Crystal record: SrAgCu (I-4m2)

The starting structure is a calculated one from the Alexandria database (agm005670506).

The geometry is from r2SCAN (our DFT code, 500 eV cutoff) under symmetry constraints. Values from PBEsol (our DFT code) and the machine-learned potential PET-MAD-S 1.6 follow a separate relaxation.

Computing times, on virtual CPUs of a shared AMD EPYC server
Method | k-points | One run
r2SCAN (our DFT code) | 10×10×10 | 2.1 min on 1 CPU
r2SCAN (VASP) | 10×10×10 | not given
PBEsol (our DFT code) | 10×10×10 | 82 s on 1 CPU
r2SCAN (our DFT code, second run) | 10×10×10 | 74 s on 1 CPU
HSE06 (our DFT code) | 10×10×10 | 1.7 min on 16 CPUs
HISS (our DFT code) | 10×10×10 | 83 s on 16 CPUs
PET-MAD-S 1.6 | n/a | under 1 s on 1 CPU
One run is the wall time to compute the 6-atom cell from scratch, at fixed geometry with those k-points, plus any analysis of its bands, orbitals and charges, which differs between methods.

The density of states is a broadened average over interpolated bands, and can be 20% or more from the value at the Fermi level itself.

{"space_group": "I-4m2 (No. 119)", "abc_angstrom": [4.321, 4.321, 15.84], "angles": [90, 90, 90], "sites": [["Cu", "4e", 0, 0, 0.4248], ["Sr", "2a", 0, 0, 0], ["Sr", "2d", 0.5, 0, 0.25], ["Ag", "4f", 0, 0.5, 0.1628]]}

Property | r2SCAN | PBEsol | PET-MAD-S 1.6
Formation energy (eV/atom) | −0.136 | −0.107 | −0.142
Volume per atom (Å³) | 24.65 | 23.83 | 24.51
Bulk modulus (GPa) | n/a | 51 | 49
Density of states at E_F (states/eV per atom) | 0.40 | 0.41 | n/a
Shear modulus (GPa) | n/a | 19 | 18
Debye temperature from elasticity (K) | n/a | 204 | 200
Highest phonon at Γ (cm⁻¹) | n/a | 208 | 205

It has no band gap in r2SCAN. It has none in HSE06 or HISS either.

At 0 K, PBEsol finds no imaginary vibration at the zone centre.